Relaxed structures: AlAs

Shear strain was applied to AlAs between [001] and [110]. The strain is the decrease of the right angle between them, in hundredths of a radian. Only the atoms relaxed in the strained cells.

AlAs (F-43m), relaxed in r2SCAN (our DFT code):
{"group": "F-43m", "cell": {"a": 5.678}, "sites": [["Al", "4a", 0, 0, 0], ["As", "4d", 0.25, 0.25, 0.75]]}

AlAs (F-43m), relaxed in PBEsol+SOC (VASP):
{"group": "F-43m", "cell": {"a": 5.681}, "sites": [["Al", "4a", 0, 0, 0], ["As", "4c", 0.25, 0.25, 0.25]]}

AlAs (F-43m), relaxed in MS2 (GPAW):
{"group": "F-43m", "cell": {"a": 5.685}, "sites": [["Al", "4a", 0, 0, 0], ["As", "4d", 0.25, 0.25, 0.75]]}

AlAs (F-43m), relaxed in LDA (SIESTA):
{"group": "F-43m", "cell": {"a": 5.657}, "sites": [["Al", "4a", 0, 0, 0], ["As", "4c", 0.25, 0.25, 0.25]]}

AlAs (F-43m), +1.5% shear strain between [001] and [110], relaxed in r2SCAN (our DFT code):
{"group": "Cm", "cell": {"a": 6.905, "b": 4.015, "c": 4.015, "beta": 124.69}, "sites": [["Al", "2a", 0.5, 0.5, 0.0015], ["As", "2a", 0.25, 0, 0.7485]]}

AlAs (F-43m), +1.5% shear strain between [001] and [110], relaxed in PBEsol (our DFT code):
{"group": "Cm", "cell": {"a": 6.901, "b": 4.013, "c": 4.013, "beta": 124.69}, "sites": [["Al", "2a", 0.5, 0.5, 0.0016], ["As", "2a", 0.25, 0, 0.7484]]}

AlAs (F-43m), +1.5% shear strain between [001] and [110], relaxed in PBEsol+SOC (VASP):
{"group": "Cm", "cell": {"a": 6.909, "b": 4.017, "c": 4.018, "beta": 124.69}, "sites": [["Al", "2a", 0, 0, 0.9984], ["As", "2a", 0.25, 0.5, 0.2516]]}

AlAs (F-43m), +1.5% shear strain between [001] and [110], relaxed in MS2 (GPAW):
{"group": "Cm", "cell": {"a": 6.913, "b": 4.02, "c": 4.02, "beta": 124.69}, "sites": [["Al", "2a", 0.5, 0.5, 0.0015], ["As", "2a", 0.25, 0, 0.7485]]}

AlAs (F-43m), +1.5% shear strain between [001] and [110], relaxed in LDA (SIESTA):
{"group": "Cm", "cell": {"a": 6.88, "b": 4.0, "c": 4.0, "beta": 124.69}, "sites": [["Al", "2a", 0, 0, 0.9984], ["As", "2a", 0.25, 0.5, 0.2516]]}

AlAs (F-43m), +3% shear strain between [001] and [110], relaxed in r2SCAN (our DFT code):
{"group": "Cm", "cell": {"a": 6.856, "b": 4.015, "c": 4.015, "beta": 124.11}, "sites": [["Al", "2a", 0.4999, 0.5, 0.0029], ["As", "2a", 0.2501, 0, 0.7471]]}

AlAs (F-43m), +3% shear strain between [001] and [110], relaxed in PBEsol (our DFT code):
{"group": "Cm", "cell": {"a": 6.852, "b": 4.013, "c": 4.013, "beta": 124.11}, "sites": [["Al", "2a", 0.4999, 0.5, 0.0031], ["As", "2a", 0.2501, 0, 0.7469]]}

AlAs (F-43m), +3% shear strain between [001] and [110], relaxed in PBEsol+SOC (VASP):
{"group": "Cm", "cell": {"a": 6.86, "b": 4.017, "c": 4.018, "beta": 124.11}, "sites": [["Al", "2a", 0.0001, 0, 0.9969], ["As", "2a", 0.2499, 0.5, 0.2531]]}

AlAs (F-43m), +3% shear strain between [001] and [110], relaxed in MS2 (GPAW):
{"group": "Cm", "cell": {"a": 6.864, "b": 4.02, "c": 4.02, "beta": 124.11}, "sites": [["Al", "2a", 0.4999, 0.5, 0.003], ["As", "2a", 0.2501, 0, 0.747]]}

AlAs (F-43m), +3% shear strain between [001] and [110], relaxed in LDA (SIESTA):
{"group": "Cm", "cell": {"a": 6.831, "b": 4.0, "c": 4.001, "beta": 124.11}, "sites": [["Al", "2a", 0.0001, 0, 0.9969], ["As", "2a", 0.2499, 0.5, 0.2531]]}

AlAs (F-43m), +4.5% shear strain between [001] and [110], relaxed in r2SCAN (our DFT code):
{"group": "Cm", "cell": {"a": 6.807, "b": 4.015, "c": 4.016, "beta": 123.54}, "sites": [["Al", "2a", 0.4998, 0.5, 0.0043], ["As", "2a", 0.2502, 0, 0.7457]]}

AlAs (F-43m), +4.5% shear strain between [001] and [110], relaxed in PBEsol (our DFT code):
{"group": "Cm", "cell": {"a": 6.803, "b": 4.013, "c": 4.014, "beta": 123.54}, "sites": [["Al", "2a", 0.4998, 0.5, 0.0046], ["As", "2a", 0.2502, 0, 0.7454]]}

AlAs (F-43m), +4.5% shear strain between [001] and [110], relaxed in PBEsol+SOC (VASP):
{"group": "Cm", "cell": {"a": 6.811, "b": 4.017, "c": 4.018, "beta": 123.54}, "sites": [["Al", "2a", 0.0002, 0, 0.9954], ["As", "2a", 0.2498, 0.5, 0.2546]]}

AlAs (F-43m), +4.5% shear strain between [001] and [110], relaxed in MS2 (GPAW):
{"group": "Cm", "cell": {"a": 6.815, "b": 4.02, "c": 4.021, "beta": 123.54}, "sites": [["Al", "2a", 0.4998, 0.5, 0.0044], ["As", "2a", 0.2502, 0, 0.7456]]}

AlAs (F-43m), +4.5% shear strain between [001] and [110], relaxed in LDA (SIESTA):
{"group": "Cm", "cell": {"a": 6.782, "b": 4.0, "c": 4.001, "beta": 123.54}, "sites": [["Al", "2a", 0.0002, 0, 0.9954], ["As", "2a", 0.2498, 0.5, 0.2546]]}
